Relaxed structures: LaLuAl2O6

A uniaxial stress strained LaLuAl2O6 along [110]. Positive strain is tensile. The atoms and the rest of the lattice relaxed, so that the only stress is the imposed one.

LaLuAl2O6 (I-42m), -2% uniaxial strain along [110], relaxed in PBE:
{"group": "Fmm2", "cell": {"a": 7.353, "b": 7.539, "c": 7.623}, "sites": [["Al", "8b", 0.25, 0.25, 0.25], ["La", "4a", 0, 0, 0.4988], ["Lu", "4a", 0, 0, 0.0009], ["O", "8b", 0.25, 0.25, 0.4997], ["O", "8c", 0, 0.1946, 0.2343], ["O", "8d", 0.1958, 0, 0.7662]]}

LaLuAl2O6 (I-42m), -1% uniaxial strain along [110], relaxed in PBE:
{"group": "Fmm2", "cell": {"a": 7.428, "b": 7.521, "c": 7.601}, "sites": [["Al", "8b", 0.25, 0.25, 0.25], ["La", "4a", 0, 0, 0.4994], ["Lu", "4a", 0, 0, 0.0004], ["O", "8b", 0.25, 0.25, 0.4998], ["O", "8c", 0, 0.195, 0.2343], ["O", "8d", 0.1956, 0, 0.766]]}

LaLuAl2O6 (I-42m), +1% uniaxial strain along [110], relaxed in PBE:
{"group": "Fmm2", "cell": {"a": 7.487, "b": 7.578, "c": 7.556}, "sites": [["Al", "8b", 0.25, 0.25, 0.25], ["La", "4a", 0, 0, 0.5006], ["Lu", "4a", 0, 0, 0.9996], ["O", "8b", 0.25, 0.25, 0.0001], ["O", "8c", 0, 0.1949, 0.7655], ["O", "8d", 0.1955, 0, 0.2342]]}

LaLuAl2O6 (I-42m), +2% uniaxial strain along [110], relaxed in PBE:
{"group": "Fmm2", "cell": {"a": 7.47, "b": 7.653, "c": 7.535}, "sites": [["Al", "8b", 0.25, 0.25, 0.2501], ["La", "4a", 0, 0, 0.5012], ["Lu", "4a", 0, 0, 0.9992], ["O", "8b", 0.25, 0.25, 0.0003], ["O", "8c", 0, 0.1945, 0.7654], ["O", "8d", 0.1957, 0, 0.2341]]}

LaLuAl2O6 (I-42m), +2% uniaxial strain along [110], other dimensions held, relaxed in PBE:
{"group": "Fmm2", "cell": {"a": 7.503, "b": 7.653, "c": 7.578}, "sites": [["Al", "8b", 0.25, 0.25, 0.25], ["La", "4a", 0, 0, 0.501], ["Lu", "4a", 0, 0, 0.9994], ["O", "8b", 0.25, 0.25, 0.0002], ["O", "8c", 0, 0.1941, 0.7655], ["O", "8d", 0.1951, 0, 0.2341]]}
